Relaxed structures: ZnSnPAs

In ZnSnPAs, every Sn atom was replaced by Ge or Pb. Each began in the structure of ZnSnPAs, and the atoms and the lattice relaxed within its symmetry.

ZnPbPAs (P3m1), held on the lattice of ZnSnPAs, relaxed in PBEsol (VASP):
{"group": "P3m1", "cell": {"a": 4.034, "c": 6.704}, "sites": [["As", "1b", "1/3", "2/3", 0.6613], ["P", "1a", 0, 0, 0.0851], ["Pb", "1a", 0, 0, 0.4658], ["Zn", "1b", "1/3", "2/3", 0.0377]]}
